Relaxed structures: Hg3Zn3Se3Te2S

In Hg3Zn3Se3Te2S, one Zn atom in 9 was replaced by B, Al or Ga. All runs used one cell of 36 atoms, in which the atoms and the lattice relaxed.

B substituting for Zn in Hg3Zn3Se3Te2S (P31m), 1 in 9, relaxed in r2SCAN:
36
Lattice="0.0402 7.2974 7.0147 -6.2996 -3.6835 7.0147 6.288 -3.6304 7.0322" pbc="T T T"
Se -2.209 -1.287 2.473
Se 2.091 -1.171 2.503
Te -0.012 -2.418 6.247
Te -2.05 1.221 6.152
Te 0.031 4.825 6.152
Te 4.431 -2.323 6.323
S 2.122 1.215 6.269
S -4.504 -2.28 6.412
Zn -2.329 -1.243 7.096
Zn 2.133 -0.988 7.088
Zn 0.207 2.321 7.078
Se -6.172 -1.317 9.109
Se 0.022 -4.893 9.444
Se -2.127 -1.248 9.518
Se 2.094 -1.148 9.519
Se 0.085 2.391 9.506
Se 4.154 2.421 9.519
Se -4.176 2.534 9.488
Hg 4.279 -2.418 10.357
Hg 0.024 -2.484 10.539
Hg -2.097 1.23 10.482
Hg -0.001 4.861 10.482
Hg -4.159 -2.479 10.693
Hg 2.126 1.213 10.742
Te 0.041 -2.699 13.338
Te -2.098 1.196 13.262
S 2.132 1.209 13.293
Zn 0.193 2.329 14.025
B 0.194 -4.992 14.081
Zn -2.264 -1.377 14.103
Zn 2.154 -1.045 14.083
Zn 4.095 2.317 14.083
Zn -4.274 2.615 14.111
Hg 0.047 -2.52 17.372
Hg -2.024 1.198 17.553
Hg 2.035 1.265 17.83

B substituting for Zn in Hg3Zn3Se3Te2S (P31m), 1 in 9, relaxed in PBE:
36
Lattice="0.0394 7.4109 7.0501 -6.3983 -3.7396 7.0501 6.3871 -3.6876 7.0672" pbc="T T T"
Se -2.234 -1.308 2.506
Se 2.118 -1.21 2.539
Te -2.084 1.243 6.184
Te 0.028 4.9 6.184
Te -0.012 -2.458 6.296
S 2.154 1.234 6.267
Te 4.517 -2.354 6.383
S -4.593 -2.304 6.445
Zn -2.364 -1.257 7.133
Zn 2.168 -0.995 7.109
Zn 0.214 2.354 7.087
Se -6.276 -1.332 9.167
Se 0.004 -4.958 9.51
Se -2.146 -1.252 9.589
Se 2.12 -1.164 9.577
Se 0.086 2.428 9.552
Se 4.214 2.463 9.577
Se -4.236 2.566 9.556
Hg 4.326 -2.459 10.387
Hg -2.119 1.264 10.539
Hg -0.008 4.92 10.539
Hg 0.031 -2.522 10.604
Hg -4.203 -2.529 10.68
Hg 2.155 1.233 10.776
Te -2.129 1.216 13.346
Te 0.045 -2.758 13.433
S 2.165 1.228 13.362
Zn 0.199 2.363 14.094
B 0.206 -5.075 14.15
Zn -2.307 -1.403 14.159
Zn 2.194 -1.06 14.153
Zn 4.161 2.346 14.153
Zn -4.346 2.653 14.183
Hg 0.04 -2.539 17.437
Hg -2.053 1.212 17.654
Hg 2.055 1.291 17.874

Al substituting for Zn in Hg3Zn3Se3Te2S (P31m), 1 in 9, relaxed in r2SCAN:
36
Lattice="0.01 7.3717 7.0448 -6.379 -3.6945 7.0448 6.3691 -3.6772 7.045" pbc="T T T"
Se -2.176 -1.267 2.47
Se 2.11 -1.16 2.501
Te 4.259 -2.444 6.242
Te -2.11 1.233 6.24
Te 0.007 4.9 6.24
Te -0.014 -2.452 6.272
S -4.321 -2.424 6.348
S 2.12 1.235 6.309
Zn -2.306 -1.295 7.107
Zn 2.099 -0.994 7.101
Zn 0.182 2.354 7.102
Se 0.065 -4.956 9.523
Se -6.299 -1.282 9.475
Se -2.19 -1.254 9.546
Se 2.131 -1.142 9.539
Se 0.065 2.422 9.547
Se 4.184 2.414 9.539
Se -4.24 2.512 9.514
Hg 0.005 -2.472 10.43
Hg 4.232 -2.479 10.48
Hg -2.12 1.236 10.519
Hg -0.001 4.907 10.519
Hg -4.186 -2.502 10.772
Hg 2.117 1.237 10.768
Te -0.003 -2.472 13.287
Te -2.132 1.232 13.317
S 2.126 1.232 13.344
Al 0.156 -5.008 14.144
Zn -2.339 -1.327 14.146
Zn 2.163 -1.016 14.122
Zn 4.091 2.323 14.122
Zn 0.178 2.356 14.119
Zn -4.281 2.639 14.152
Hg 0.013 -2.431 17.525
Hg -2.106 1.226 17.475
Hg 2.145 1.221 17.763

Al substituting for Zn in Hg3Zn3Se3Te2S (P31m), 1 in 9, relaxed in PBE:
36
Lattice="0.0141 7.4714 7.1053 -6.4633 -3.7479 7.1053 6.4576 -3.7283 7.1104" pbc="T T T"
Se -2.197 -1.288 2.509
Se 2.137 -1.19 2.533
Se 0.074 2.45 2.461
Te -0.009 -2.488 6.339
Te 4.327 -2.48 6.315
Te -2.134 1.249 6.295
S 2.154 1.25 6.344
Te 0.01 4.964 6.295
S -4.382 -2.456 6.386
Zn -2.339 -1.314 7.167
Zn 2.133 -1.002 7.159
Zn 0.193 2.381 7.152
Se 0.045 -5.012 9.613
Se -2.205 -1.263 9.638
Se 2.157 -1.161 9.631
Se -4.288 2.539 9.614
Se 0.071 2.452 9.63
Se 4.244 2.452 9.631
Hg 0.012 -2.503 10.536
Hg 4.28 -2.512 10.567
Hg -2.131 1.256 10.616
Hg 0.006 4.957 10.616
Hg -4.232 -2.543 10.822
Hg 2.153 1.25 10.849
Te 0.007 -2.515 13.421
Te -2.154 1.244 13.444
S 2.162 1.245 13.469
Zn 0.189 2.384 14.24
Al 0.17 -5.084 14.271
Zn -2.37 -1.354 14.265
Zn 2.205 -1.03 14.256
Zn 4.153 2.346 14.256
Zn -4.335 2.674 14.272
Hg -2.13 1.233 17.641
Hg 0.012 -2.458 17.672
Hg 2.158 1.247 17.862

Ga substituting for Zn in Hg3Zn3Se3Te2S (P31m), 1 in 9, relaxed in r2SCAN:
36
Lattice="-0.0049 7.3774 7.0068 -6.3915 -3.6845 7.0068 6.3987 -3.6943 7.0081" pbc="T T T"
Se -2.167 -1.254 2.481
Se 2.124 -1.16 2.482
Se 0.074 2.416 2.468
Te 0.008 -2.472 6.241
Te 4.199 -2.484 6.204
Te -2.131 1.229 6.234
Te -0.001 4.918 6.234
S -4.235 -2.471 6.256
S 2.12 1.234 6.273
Zn -2.289 -1.336 7.036
Zn 2.102 -1.004 7.045
Zn 0.172 2.359 7.032
Se 0.083 -4.964 9.514
Se -2.196 -1.257 9.489
Se 2.144 -1.133 9.492
Se 0.064 2.421 9.482
Se 4.183 2.397 9.492
Se -4.261 2.507 9.488
Hg 4.248 -2.456 10.446
Hg 0.01 -2.449 10.38
Hg -2.117 1.235 10.452
Hg 0.001 4.902 10.452
Hg -4.227 -2.476 10.706
Hg 2.104 1.243 10.727
Te -0.012 -2.391 13.211
Te -2.118 1.232 13.247
S 2.133 1.227 13.295
Ga 0.159 -5.008 14.001
Zn -4.25 2.653 14.043
Zn -2.342 -1.315 14.052
Zn 2.157 -1.018 14.052
Zn 0.188 2.35 14.068
Zn 4.089 2.329 14.052
Hg -2.137 1.219 17.387
Hg -0.012 -2.448 17.453
Hg 2.174 1.203 17.657

Ga substituting for Zn in Hg3Zn3Se3Te2S (P31m), 1 in 9, relaxed in PBE:
36
Lattice="-0.0023 7.4782 7.0677 -6.4774 -3.7371 7.0677 6.485 -3.7441 7.0708" pbc="T T T"
Se -2.193 -1.271 2.513
Se 2.152 -1.185 2.515
Se 0.064 2.455 2.512
S -4.286 -2.51 6.305
Te 0.01 -2.507 6.302
Te 4.255 -2.52 6.27
Te -2.157 1.244 6.297
S 2.151 1.251 6.316
Te 0.002 4.984 6.297
Zn -2.319 -1.358 7.095
Zn 2.13 -1.013 7.101
Zn 0.18 2.388 7.088
Se 0.074 -5.027 9.604
Se -2.216 -1.27 9.582
Se 2.172 -1.159 9.582
Se 4.248 2.437 9.582
Se -4.315 2.536 9.581
Se 0.063 2.456 9.573
Hg 0.01 -2.483 10.477
Hg 4.301 -2.494 10.541
Hg -2.143 1.255 10.543
Hg 0 4.967 10.543
Hg -4.284 -2.511 10.762
Hg 2.14 1.257 10.789
Te -0.009 -2.424 13.338
Te -2.143 1.246 13.37
S 2.164 1.243 13.402
Ga 0.164 -5.079 14.128
Zn -2.376 -1.337 14.169
Zn 2.19 -1.027 14.173
Zn 0.196 2.379 14.186
Zn 4.143 2.356 14.173
Zn -4.302 2.688 14.163
Hg -2.164 1.234 17.545
Hg -0.009 -2.476 17.608
Hg 2.197 1.224 17.782
